Relaxed structures: CaMgO2

The outermost plane of Mg on both faces of a (010) film of CaMgO2 was replaced by Cu, Zn or Cd. The film has 16 atoms in its cell. They relaxed, at the in-plane lattice that an earlier step gave it.

A (010) film of CaMgO2, about 9 Å thick, relaxed in PBEsol (VASP):
16
Lattice="6.3811 0 0 0 3.147 0 0 0 19.8853" pbc="T T F"
O 5.443 0 6.525
Ca 0.819 1.574 6.452
O 2.524 0 6.611
Mg 3.953 1.574 6.692
Mg 2.428 0 8.788
Ca 5.543 0 8.812
O 0.916 1.574 8.758
O 3.863 1.574 8.836
O 2.518 0 11.049
O 5.466 0 11.128
Ca 0.838 1.574 11.073
Mg 3.953 1.574 11.097
Mg 2.428 0 13.193
O 3.857 1.574 13.274
Ca 5.562 0 13.433
O 0.938 1.574 13.361

A (010) film of CaMgO2, about 9 Å thick, with Cu for the outermost Mg, spin-polarized, relaxed in PBEsol (VASP):
16
Lattice="6.3811 0 0 0 3.147 0 0 0 19.9814" pbc="T T F"
O 5.469 0 6.5
Ca 0.912 1.574 6.508
O 2.669 0 6.64
Cu 4.061 1.574 6.597
O 0.921 1.574 8.741
Ca 5.51 0 8.844
Mg 2.491 0 8.859
O 3.889 1.574 8.995
O 2.492 0 10.986
Ca 0.871 1.574 11.137
Mg 3.89 1.574 11.123
O 5.461 0 11.24
O 3.712 1.574 13.341
Cu 2.32 0 13.384
Ca 5.469 0 13.473
O 0.912 1.574 13.481

A (010) film of CaMgO2, about 9 Å thick, with Zn for the outermost Mg, relaxed in PBEsol (VASP):
16
Lattice="6.3811 0 0 0 3.147 0 0 0 19.9814" pbc="T T F"
Ca 0.849 1.574 6.493
O 5.48 0 6.554
O 2.552 0 6.671
Zn 3.988 1.574 6.745
Mg 2.435 0 8.836
Ca 5.536 0 8.85
O 0.914 1.574 8.793
O 3.864 1.574 8.927
O 2.517 0 11.055
Ca 0.845 1.574 11.132
Mg 3.946 1.574 11.146
O 5.467 0 11.189
Zn 2.394 0 13.236
O 3.829 1.574 13.31
O 0.901 1.574 13.428
Ca 5.533 0 13.489

A (010) film of CaMgO2, about 9 Å thick, with Cd for the outermost Mg, relaxed in PBEsol (VASP):
16
Lattice="6.3811 0 0 0 3.147 0 0 0 19.9814" pbc="T T F"
O 5.63 0 6.461
Ca 0.871 1.574 6.471
Cd 4.027 1.574 6.514
O 2.453 0 6.611
Ca 5.542 0 8.839
O 0.911 1.574 8.801
Mg 2.433 0 8.858
O 3.871 1.574 8.949
O 2.51 0 11.032
Ca 0.839 1.574 11.142
Mg 3.948 1.574 11.124
O 5.471 0 11.181
O 3.928 1.574 13.37
Cd 2.354 0 13.468
Ca 5.51 0 13.511
O 0.751 1.574 13.521
